Computed properties of Fe7InN2 (Fm-3m)

The starting structure is a calculated one, made by putting other elements into a structure from the Materials Project or the Crystallography Open Database and relaxing it with the learned potential PET-OMat.

Our DFT code relaxed the cell in PBEsol, with our DFT code's soft PAW datasets, plane waves to 420 eV, Gaussian smearing of 0.1 eV. A copy was also relaxed with the hybrid HSE06 (our DFT code) and the machine-learned potential PET-OMat-S.

Computing times, on virtual CPUs of a shared AMD EPYC server
Method | k-points | One run
PBEsol (our DFT code) | 7×7×7 | 38 s on 1 CPU
MS-PBEl (VASP) | 7×7×7 | not given
r2SCAN (VASP) | 7×7×7 | not given
HISS (our DFT code) | 4×4×4 | 58 s on 2 CPUs
HSE06 (our DFT code) | 7×7×7 | 55 s on 16 CPUs
PET-OMat-S | n/a | under 1 s on 1 CPU
PBEsol+DMFT (w2dynamics) | 8×8×8 | not given
One run is the wall time to compute the 10-atom cell from scratch, at fixed geometry with those k-points, plus any analysis of its bands, orbitals and charges, which differs between methods. DMFT's k-points and times are for primitive cells, which can have fewer atoms, and one run covers its bands and all the iterations of its loop.

PBEsol: This metal's shear constants change too much with the k-mesh or smearing to give. HSE06 tends to make a metal's bands too wide and its moments too large, so a GGA is often nearer to measurement. Bulk Fe7InN2 was computed with parallel spins. At its relaxed geometry under PBEsol, the lower of two antiparallel starts ends about 15 meV per magnetic atom higher, and no other order was tried.

The crystal is cubic (Fm-3m). Its primitive cell in POSCAR format:
Fe7InN2
1.0
-2.6592 -2.6592 3.7607
-2.6592 2.6592 3.7607
-5.3184 0 0
N Fe In
2 7 1
Direct
0.25 0.25 0.25
0.75 0.75 0.75
0 0 0
0.5 0 0
0.5 0 0.5
0 0.5 0.5
0 0.5 0
0.5 0.5 0
0 0 0.5
0.5 0.5 0.5

Formation energy (eV/atom): PBEsol gives −0.096, PET-OMat-S gives −0.043
Spin moment per atom (μB): PBEsol gives 1.28, HSE06 gives 1.82
Volume per atom (Å³): PBEsol gives 10.64, PET-OMat-S gives 11.33
Bulk modulus (GPa): PBEsol gives 97, PET-OMat-S gives 178

It has no band gap in PBEsol, and the states at the Fermi level are mainly Fe d. It has none in HSE06 either. Dynamical mean-field theory (PBEsol+DMFT in w2dynamics; U = 7.2 eV and J = 0.82 eV on Fe d; a static U of 6 eV on N p) describes the paramagnet at 600 K. Such results depend on U and J, and some true Mott insulators stay metals. The paramagnet is a metal whose carriers scatter off the localised d electrons of Fe, so no mass enhancement is given. It has unscreened d moments of up to 2.7 μB.

At 0 K, PBEsol finds no imaginary vibration at the zone centre.